Relaxed structures: In2SbBi

In In2SbBi, a fraction x of the In atoms was replaced by Ga. Every composition used one cell of 8 atoms with 4 of these sites, and the atoms and the lattice relaxed.

In2SbBi (I-42d), relaxed in r2SCAN (VASP):
{"group": "I-42d", "cell": {"a": 6.658, "c": 13.305}, "sites": [["Bi", "4a", 0, 0, 0], ["In", "8d", 0.2411, 0.75, 0.625], ["Sb", "4b", 0, 0, 0.5]]}

In2SbBi (I-42d), relaxed in PBEsol (GPAW):
{"group": "I-42d", "cell": {"a": 6.598, "c": 13.186}, "sites": [["Bi", "4a", 0, 0, 0], ["In", "8d", 0.2407, 0.75, 0.625], ["Sb", "4b", 0, 0, 0.5]]}

In3GaSb2Bi2 (C2), relaxed in PBEsol (GPAW):
{"group": "C2", "cell": {"a": 14.51, "b": 6.504, "c": 6.503, "beta": 116.51}, "sites": [["Bi", "4c", 0.1209, 0.8858, 0.8596], ["Ga", "2b", 0, 0.1354, 0.5], ["In", "2a", 0, 0.6161, 0], ["In", "4c", 0.2499, 0.1238, 0.2592], ["Sb", "4c", 0.1208, 0.3646, 0.381]]}

InGaSbBi (I212121), relaxed in PBEsol (GPAW):
{"group": "I2_12_12_1", "cell": {"a": 6.397, "b": 6.399, "c": 12.858}, "sites": [["Bi", "4c", 0, 0.25, 0.6168], ["Ga", "4b", 0.25, 0.0101, 0], ["In", "4a", 0.2406, 0.5, 0.25], ["Sb", "4c", 0, 0.25, 0.1169]]}

InGa3Sb2Bi2 (C2), relaxed in PBEsol (GPAW):
{"group": "C2", "cell": {"a": 14.085, "b": 6.315, "c": 6.316, "beta": 116.51}, "sites": [["Bi", "4c", 0.129, 0.1357, 0.3681], ["Ga", "2a", 0, 0.3852, 0], ["Ga", "4c", 0.25, 0.374, 0.76], ["In", "2b", 0, 0.8658, 0.5], ["Sb", "4c", 0.1289, 0.6148, 0.889]]}

Ga2SbBi (I-42d), relaxed in r2SCAN (VASP):
{"group": "I-42d", "cell": {"a": 6.242, "c": 12.471}, "sites": [["Bi", "4a", 0, 0, 0], ["Ga", "8d", 0.2399, 0.75, 0.625], ["Sb", "4b", 0, 0, 0.5]]}

Ga2SbBi (I-42d), relaxed in PBEsol (GPAW):
{"group": "I-42d", "cell": {"a": 6.219, "c": 12.43}, "sites": [["Bi", "4a", 0, 0, 0], ["Ga", "8d", 0.24, 0.75, 0.625], ["Sb", "4b", 0, 0, 0.5]]}
